Relaxed structures: Cs2AgInBr6

In Cs2AgInBr6, one Br atom in 18 was replaced by Cl, Se or I. All runs used one cell of 30 atoms, in which the atoms and the lattice relaxed.

Cl substituting for Br in Cs2AgInBr6 (I4/mmm), 1 in 18, relaxed in PBE (VASP):
{"group": "Fmm2", "cell": {"a": 11.206, "b": 33.513, "c": 11.182}, "sites": [["Ag", "4a", 0, 0, 0.1614], ["Ag", "8c", 0, 0.1667, 0.666], ["Br", "4a", 0, 0, 0.4286], ["Br", "8c", 0, 0.0816, 0.6708], ["Br", "8c", 0, 0.0841, 0.1635], ["Br", "8c", 0, 0.1654, 0.4105], ["Br", "8c", 0, 0.1669, 0.922], ["Br", "8c", 0, 0.2484, 0.1676], ["Br", "8d", 0.2469, 0, 0.6689], ["Br", "16e", 0.2432, 0.1663, 0.1666], ["Cl", "4a", 0, 0, 0.8997], ["Cs", "8b", 0.25, 0.25, 0.4169], ["Cs", "16e", 0.249, 0.0822, 0.9171], ["In", "4a", 0, 0, 0.6713], ["In", "8c", 0, 0.1664, 0.166]]}

Se substituting for Br in Cs2AgInBr6 (I4/mmm), 1 in 18, spin-polarized, relaxed in PBE (VASP):
30
Lattice="-5.4008 0.1695 5.6638 -5.3464 0.2684 -5.6086 -4.7132 -18.4248 0.1789" pbc="T T T"
Cs -8.153 -8.613 -2.786
Br -5.053 0.035 -2.827
Cs -7.864 -2.673 -2.714
Cs -6.988 -15.624 -2.641
Br -5.579 -5.835 -2.613
Se -8.471 -12.179 -1.107
Br -2.583 -6.056 -0.165
Br -5.326 -8.678 -0.053
Ag -6.562 -11.159 0.11
In -5.385 -5.849 0.073
Ag -10.658 -5.245 0.122
Br -10.393 -2.515 0.117
Br -2.488 -0.467 0.087
Br -7.717 0.238 0.08
In -10.494 0.328 0.148
Br -5.355 -3.205 0.16
Br -4.554 -15.88 0.28
Br -12.69 -12.648 0.342
Ag -9.7 -17.793 0.369
Br -9.422 -15.181 0.358
Br -10.768 -9.074 0.391
Br -8.123 -6.136 0.36
In -10.347 -11.677 0.569
Br -5.373 -11.828 2.29
Br -5.13 -6.013 2.772
Cs -7.917 -2.828 2.968
Br -9.824 -11.961 3.084
Cs -7.906 -8.718 3.097
Br -5.15 -0.048 3.051
Cs -6.98 -15.495 3.218

I substituting for Br in Cs2AgInBr6 (I4/mmm), 1 in 18, relaxed in PBE (VASP):
{"group": "Fmm2", "cell": {"a": 11.243, "b": 33.866, "c": 11.294}, "sites": [["Ag", "4a", 0, 0, 0.8254], ["Ag", "8c", 0, 0.1664, 0.3323], ["Br", "4a", 0, 0, 0.5881], ["Br", "8c", 0, 0.0812, 0.3392], ["Br", "8c", 0, 0.0879, 0.8293], ["Br", "8c", 0, 0.1668, 0.0764], ["Br", "8c", 0, 0.1687, 0.5886], ["Br", "8c", 0, 0.2477, 0.8344], ["Br", "8d", 0.2372, 0, 0.3372], ["Br", "16e", 0.2464, 0.1675, 0.8329], ["Cs", "8b", 0.25, 0.25, 0.0834], ["Cs", "16e", 0.2475, 0.0866, 0.5838], ["I", "4a", 0, 0, 0.073], ["In", "4a", 0, 0, 0.3409], ["In", "8c", 0, 0.1677, 0.8323]]}
